Relaxed structures: ReSTe

Biaxial strain was applied to ReSTe in the (0001) plane. Positive strain is tensile. Indices refer to the conventional cell of the ordered crystal (R3m). The atoms and the rest of the lattice relaxed, so that the only stress is the imposed one.

ReSTe (R3m), -1% biaxial strain in the (0001) plane, relaxed in r2SCAN+D3(BJ) (VASP):
{"group": "R3m", "cell": {"a": 3.246, "c": 20.154}, "sites": [["Re", "3a", 0, 0, 0.9895], ["S", "3a", 0, 0, 0.2522], ["Te", "3a", 0, 0, 0.4243]]}

ReSTe (R3m), -1% biaxial strain in the (0001) plane, relaxed in PBE+D3(BJ) (VASP):
{"group": "R3m", "cell": {"a": 3.205, "c": 19.885}, "sites": [["Re", "3a", 0, 0, 0.011], ["S", "3a", 0, 0, 0.7507], ["Te", "3a", 0, 0, 0.5723]]}

ReSTe (R3m), +1% biaxial strain in the (0001) plane, relaxed in r2SCAN+D3(BJ) (VASP):
{"group": "R3m", "cell": {"a": 3.312, "c": 19.726}, "sites": [["Re", "3a", 0, 0, 0.0104], ["S", "3a", 0, 0, 0.7474], ["Te", "3a", 0, 0, 0.5762]]}

ReSTe (R3m), +1% biaxial strain in the (0001) plane, relaxed in PBE+D3(BJ) (VASP):
{"group": "R3m", "cell": {"a": 3.27, "c": 19.462}, "sites": [["Re", "3a", 0, 0, 0.011], ["S", "3a", 0, 0, 0.7504], ["Te", "3a", 0, 0, 0.5726]]}

ReSTe (R3m), +2% biaxial strain in the (0001) plane, relaxed in r2SCAN+D3(BJ) (VASP):
{"group": "R3m", "cell": {"a": 3.345, "c": 19.508}, "sites": [["Re", "3a", 0, 0, 0.9898], ["S", "3a", 0, 0, 0.2528], ["Te", "3a", 0, 0, 0.4235]]}

ReSTe (R3m), +2% biaxial strain in the (0001) plane, relaxed in PBE+D3(BJ) (VASP):
{"group": "R3m", "cell": {"a": 3.302, "c": 19.26}, "sites": [["Re", "3a", 0, 0, 0.011], ["S", "3a", 0, 0, 0.7502], ["Te", "3a", 0, 0, 0.5728]]}

ReSTe (R3m), +2% biaxial strain in the (0001) plane, other dimensions held, relaxed in r2SCAN+D3(BJ) (VASP):
{"group": "R3m", "cell": {"a": 3.345, "c": 19.94}, "sites": [["Re", "3a", 0, 0, 0.9899], ["S", "3a", 0, 0, 0.2543], ["Te", "3a", 0, 0, 0.4219]]}

ReSTe (R3m), +2% biaxial strain in the (0001) plane, other dimensions held, relaxed in PBE+D3(BJ) (VASP):
{"group": "R3m", "cell": {"a": 3.302, "c": 19.671}, "sites": [["Re", "3a", 0, 0, 0.0109], ["S", "3a", 0, 0, 0.7488], ["Te", "3a", 0, 0, 0.5744]]}
